Relaxed structures: Ba2LaIrO6

In Ba2LaIrO6, one O atom in 18 was replaced by N or F. All runs used one cell of 30 atoms, in which the atoms and the lattice relaxed.

Ba2LaIrO6 (R-3), spin-polarized, relaxed in r2SCAN:
{"group": "R-3", "cell": {"a": 6.095, "c": 14.674}, "sites": [["Ba", "6c", 0, 0, 0.252], ["Ir", "3b", 0, 0, 0.5], ["La", "3a", 0, 0, 0], ["O", "18f", 0.0313, 0.5555, 0.2433]]}

Ba2LaIrO6 (R-3), spin-polarized, relaxed in PBEsol:
{"group": "R-3", "cell": {"a": 6.053, "c": 14.552}, "sites": [["Ba", "6c", 0, 0, 0.2525], ["Ir", "3b", 0, 0, 0.5], ["La", "3a", 0, 0, 0], ["O", "18f", 0.0314, 0.5592, 0.2439]]}

Ba2LaIrO6 (R-3), spin-polarized, relaxed in HSE06:
{"group": "R-3", "cell": {"a": 6.088, "c": 14.564}, "sites": [["Ba", "6c", 0, 0, 0.2526], ["Ir", "3b", 0, 0, 0.5], ["La", "3a", 0, 0, 0], ["O", "18f", 0.0314, 0.5606, 0.2428]]}

Ba2LaIrO6 (R-3), spin-polarized, relaxed in HSEsol:
{"group": "R-3", "cell": {"a": 6.042, "c": 14.408}, "sites": [["Ba", "6c", 0, 0, 0.2528], ["Ir", "3b", 0, 0, 0.5], ["La", "3a", 0, 0, 0], ["O", "18f", 0.0316, 0.5624, 0.243]]}

N substituting for O in Ba2LaIrO6 (R-3), 1 in 18, spin-polarized, relaxed in r2SCAN:
30
Lattice="-6.0253 0.0313 0.0169 2.9853 5.2616 -0.0235 0.042 0.0415 -14.9173" pbc="T T T"
La 3.016 5.301 -14.928
O 0.061 2.101 -13.779
Ba -2.978 1.826 -13.647
O 1.255 4.579 -13.555
O -1.497 4.375 -13.405
Ir 0.005 3.543 -12.454
O 1.507 2.71 -11.508
O -1.247 2.505 -11.365
O -0.056 4.99 -11.145
Ba 2.987 5.254 -11.149
La -3.005 1.786 -9.934
O -2.941 3.81 -8.803
Ba -0.017 3.508 -8.717
O -4.754 1.072 -8.572
O -1.465 0.853 -8.47
Ir -3.039 5.277 -7.422
O -1.399 4.537 -6.533
N 1.862 4.344 -6.383
Ba -3.028 1.716 -6.281
O 0.041 1.557 -6.143
La -0.042 3.518 -4.959
O -2.969 0.347 -3.791
Ba 0.037 0.071 -3.701
O -1.771 2.839 -3.561
O -4.528 2.637 -3.402
Ir -3.029 1.788 -2.467
O -1.526 0.943 -1.521
O -4.292 0.741 -1.37
Ba -0.045 3.511 -1.25
O -3.081 3.227 -1.139

N substituting for O in Ba2LaIrO6 (R-3), 1 in 18, spin-polarized, relaxed in PBEsol (doubtful):
30
Lattice="-5.9979 0.0088 -0.0105 2.9913 5.2658 -0.0074 -0.0252 0.0353 -14.6489" pbc="T T T"
La 2.957 5.296 -14.643
O 0.139 2.032 -13.466
Ba -3.034 1.818 -13.447
O 1.16 4.603 -13.341
O -1.574 4.204 -13.233
Ir -0.039 3.533 -12.221
O 1.498 2.855 -11.214
O -1.243 2.463 -11.109
O -0.217 5.039 -10.983
Ba -3.047 5.255 -10.945
La -3.029 1.769 -9.771
Ba -0.062 3.524 -8.602
O -2.843 3.764 -8.61
O -4.854 1.065 -8.481
O -1.559 0.702 -8.35
Ir 2.955 5.247 -7.287
O -1.372 4.652 -6.381
N 1.899 4.312 -6.207
O -0.096 1.591 -6.099
Ba -3.011 1.698 -6.116
La -0.045 3.517 -4.868
O -2.832 0.272 -3.703
Ba 0.016 0.079 -3.62
O -1.819 2.852 -3.565
O -4.541 2.463 -3.454
Ir -3.013 1.772 -2.449
O -1.472 1.091 -1.441
O -4.221 0.693 -1.336
O -3.188 3.271 -1.198
Ba -0.014 3.491 -1.182

N substituting for O in Ba2LaIrO6 (R-3), 1 in 18, spin-polarized, relaxed in HSE06 (doubtful):
30
Lattice="-6.0284 0.0209 0.0166 2.9957 5.2381 -0.0373 0.0415 0.0811 -14.9014" pbc="T T T"
La 0.022 0.083 -14.875
O 0.058 2.189 -13.792
Ba -2.976 1.842 -13.617
O 1.315 4.611 -13.506
O -1.474 4.447 -13.408
Ir 0.014 3.542 -12.443
O 1.5 2.629 -11.49
O -1.285 2.47 -11.385
Ba -3.028 5.238 -11.162
O -0.032 4.891 -11.11
La -3.003 1.782 -9.948
O -2.959 3.763 -8.777
Ba -0.026 3.433 -8.748
O -4.726 1.042 -8.555
O -1.383 0.893 -8.479
Ir -3.022 5.26 -7.424
O -1.347 4.553 -6.59
N 1.923 4.375 -6.385
Ba -3.064 1.715 -6.326
O 0.049 1.587 -6.133
La -0.069 3.511 -4.932
O -2.988 0.463 -3.835
Ba 0.008 0.127 -3.626
O -1.741 2.89 -3.519
O 1.503 2.712 -3.436
Ir -3.045 1.8 -2.477
O -1.559 0.878 -1.515
O -4.357 0.721 -1.438
Ba -0.042 3.526 -1.241
O -3.083 3.148 -1.128

N substituting for O in Ba2LaIrO6 (R-3), 1 in 18, spin-polarized, relaxed in HSEsol (doubtful):
30
Lattice="-5.9686 0.0243 0.0134 2.9629 5.1929 -0.0392 0.0336 0.0908 -14.7775" pbc="T T T"
La 0.015 0.093 -14.756
O 0.087 2.184 -13.687
Ba -2.956 1.841 -13.509
O 1.301 4.601 -13.371
O -1.462 4.41 -13.314
Ir 0.006 3.52 -12.342
O 1.473 2.623 -11.381
O -1.284 2.439 -11.312
Ba -3.003 5.199 -11.079
O -0.077 4.853 -11.01
La -2.975 1.772 -9.87
Ba -0.024 3.417 -8.674
O -2.915 3.741 -8.712
O -4.685 1.053 -8.47
O -1.375 0.879 -8.419
Ir -3.002 5.221 -7.368
O -1.34 4.533 -6.533
Ba -3.022 1.715 -6.275
N 1.888 4.319 -6.337
O 0.014 1.571 -6.078
La -0.072 3.492 -4.893
O -2.932 0.468 -3.816
Ba -0.002 0.133 -3.613
O -1.729 2.888 -3.474
O 1.485 2.685 -3.415
Ir -3.019 1.79 -2.459
O -1.548 0.884 -1.495
O -4.316 0.705 -1.443
Ba -0.044 3.494 -1.236
O -3.085 3.121 -1.11

F substituting for O in Ba2LaIrO6 (R-3), 1 in 18, spin-polarized, relaxed in r2SCAN:
30
Lattice="-6.0328 0.0191 0.0075 2.9995 5.2879 -0.0406 0.0174 0.1023 -14.8758" pbc="T T T"
La 3.002 5.378 -14.905
O 0.123 2.098 -13.69
Ba -3.02 1.895 -13.641
O 1.2 4.658 -13.55
O -1.545 4.345 -13.44
Ir 0.002 3.628 -12.423
O 1.551 2.91 -11.41
O -1.198 2.601 -11.293
Ba -6.015 0.099 -11.17
O -0.12 5.161 -11.156
La -2.997 1.878 -9.927
Ba -0.005 3.66 -8.802
O -2.842 3.959 -8.816
O -4.746 1.233 -8.538
O -1.483 0.874 -8.429
Ir -5.94 0.126 -7.478
O -1.395 4.595 -6.531
F 1.799 4.159 -6.365
Ba -3.041 1.696 -6.202
O -0.076 1.471 -6.082
La -0.097 3.51 -4.924
O -2.896 0.297 -3.803
Ba 0.001 0.051 -3.615
O -1.796 2.846 -3.578
O -4.556 2.563 -3.499
Ir -3.052 1.772 -2.484
O -1.542 0.994 -1.474
O -4.313 0.703 -1.399
O -3.193 3.249 -1.199
Ba -0.043 3.49 -1.207

F substituting for O in Ba2LaIrO6 (R-3), 1 in 18, spin-polarized, relaxed in PBEsol:
30
Lattice="-5.9858 0.0031 0.0056 2.99 5.2802 -0.0365 0.013 0.0944 -14.6959" pbc="T T T"
La 2.991 5.366 -14.72
Ba -2.985 1.885 -13.498
O 0.165 2.082 -13.505
O 1.202 4.665 -13.41
O -1.537 4.277 -13.275
Ir 0.011 3.605 -12.269
O 1.558 2.93 -11.266
O -1.183 2.548 -11.12
Ba -2.989 5.331 -11.071
O -0.144 5.132 -11.031
La -2.971 1.85 -9.811
Ba -0.018 3.635 -8.715
O -2.804 3.884 -8.688
O -4.758 1.19 -8.483
O -1.528 0.768 -8.312
Ir -5.901 0.102 -7.393
O -1.357 4.634 -6.451
F 1.85 4.165 -6.226
Ba -3.008 1.682 -6.1
O -0.102 1.517 -6.049
La -0.085 3.506 -4.866
O -2.847 0.267 -3.745
Ba 0.004 0.079 -3.57
O -1.818 2.85 -3.583
O -4.559 2.481 -3.459
Ir -3.02 1.768 -2.457
O -1.477 1.07 -1.451
O -4.236 0.689 -1.352
O -3.173 3.271 -1.2
Ba -0.015 3.483 -1.175

F substituting for O in Ba2LaIrO6 (R-3), 1 in 18, spin-polarized, relaxed in HSE06:
30
Lattice="-6.0309 0.0076 -0.0032 3.0085 5.2776 -0.041 -0.0087 0.1183 -14.821" pbc="T T T"
La -3.036 5.381 -14.859
O 0.142 2.078 -13.656
Ba -3.045 1.869 -13.563
O 1.155 4.638 -13.513
O -1.575 4.295 -13.414
Ir -0.003 3.616 -12.392
O 1.571 2.942 -11.381
O -1.163 2.587 -11.288
O -0.143 5.152 -11.146
Ba -2.997 5.35 -11.122
La -3.012 1.873 -9.894
O -2.789 3.915 -8.773
Ba -0.022 3.656 -8.743
O -4.745 1.231 -8.545
O -1.492 0.839 -8.427
Ir -5.956 0.133 -7.452
O -1.406 4.654 -6.467
Ba -3.069 1.727 -6.254
F 1.786 4.201 -6.302
O -0.108 1.57 -6.097
La -0.124 3.516 -4.894
O -2.866 0.41 -3.817
Ba -0.02 0.107 -3.643
O -4.58 2.572 -3.477
O -1.802 2.916 -3.501
Ir -3.061 1.761 -2.477
O -4.33 0.61 -1.459
O -1.536 0.955 -1.474
O -3.233 3.12 -1.162
Ba -0.043 3.445 -1.198

F substituting for O in Ba2LaIrO6 (R-3), 1 in 18, spin-polarized, relaxed in HSEsol:
30
Lattice="-5.9752 0.0132 -0.0059 2.9757 5.2347 -0.0413 -0.0154 0.1233 -14.677" pbc="T T T"
O 0.14 2.065 -13.525
Ba -3.019 1.858 -13.434
O 1.135 4.613 -13.383
O -1.572 4.257 -13.289
Ir -0.013 3.59 -12.273
O 1.548 2.929 -11.267
O -1.162 2.561 -11.177
O -0.161 5.112 -11.037
Ba -2.984 5.317 -11.016
La -2.993 1.863 -9.801
Ba -0.028 3.632 -8.661
O -2.774 3.885 -8.683
O -4.717 1.228 -8.466
O -1.491 0.826 -8.347
Ir -5.913 0.138 -7.377
O -1.409 4.629 -6.398
Ba -3.041 1.734 -6.199
F 1.764 4.168 -6.242
O -0.121 1.567 -6.04
La -0.122 3.504 -4.847
O -2.819 0.424 -3.801
Ba -0.016 0.116 -3.622
O -4.536 2.56 -3.45
O -1.786 2.915 -3.455
Ir -3.03 1.754 -2.456
O -4.284 0.598 -1.458
O -1.52 0.953 -1.462
Ba -0.045 3.413 -1.183
O -3.22 3.093 -1.137
La -3.002 5.22 -0.046
